Crystal record: Sn5S4Se (I4/m)

Sn5S4Se was built from Pb5S4Se (I4/m; itself made from PbS by substitution) by replacing Pb by Sn.

Method
Structure relaxed by PBEsol in the program VASP. Relaxed separately: the machine-learned potential PET-OMat-S and r2SCAN (VASP).

Computing times, on virtual CPUs of a shared Intel Xeon server
Method | k-points | One run
PBEsol (VASP) | 5×5×5 | 3.6 min on 1 CPU
r2SCAN (VASP) | 5×5×5 | 3.3 min on 2 CPUs
PET-OMat-S | n/a | under 1 s on 1 CPU
One run is the wall time to compute the 10-atom cell from scratch, at fixed geometry with those k-points, plus any analysis of its bands, orbitals and charges, which differs between methods.

A machine-learned potential finds that this structure, once disturbed, distorts and gains at least 21 meV per atom. The formation energy's elemental references include the S8 molecule.

Structure
The crystal is tetragonal (I4/m). Its primitive cell in JSON:
{"lattice_angstrom": [[-4.5779, 4.5779, 2.8949], [4.5779, -4.5779, 2.8949], [4.5779, 4.5779, -2.8949]], "species": ["S", "S", "S", "S", "Se", "Sn", "Sn", "Sn", "Sn", "Sn"], "fractional": [[0.799, 0.3969, 0.196], [0.6031, 0.799, 0.4021], [0.3969, 0.201, 0.5979], [0.201, 0.6031, 0.804], [0.0, 0.0, 0.0], [0.896, 0.6942, 0.5902], [0.6942, 0.104, 0.7982], [0.5, 0.5, 0.0], [0.3058, 0.896, 0.2018], [0.104, 0.3058, 0.4098]]}

Properties
Formation energy (eV/atom): PBEsol gives −0.448, PET-OMat-S gives −0.423, r2SCAN gives −0.394
Volume per atom (Å³): PBEsol gives 24.27, PET-OMat-S gives 25.55, r2SCAN gives 25.17
Bulk modulus (GPa): PBEsol gives 60
Shear modulus (GPa): PBEsol gives 31
Debye temperature from elasticity (K): PBEsol gives 274

It has no band gap in PBEsol.

Stability
The polar vibrations of monochalcogenides of Ge, Sn or Pb are sensitive to the pseudopotential, the basis and, with a narrow gap or none, the k-mesh. Under one functional, two programs can differ on them by tens of cm⁻¹, and even on whether the cell is stable, so a difference between methods needn't come from the functional. At 0 K, r2SCAN finds a vibration that is very soft or unstable.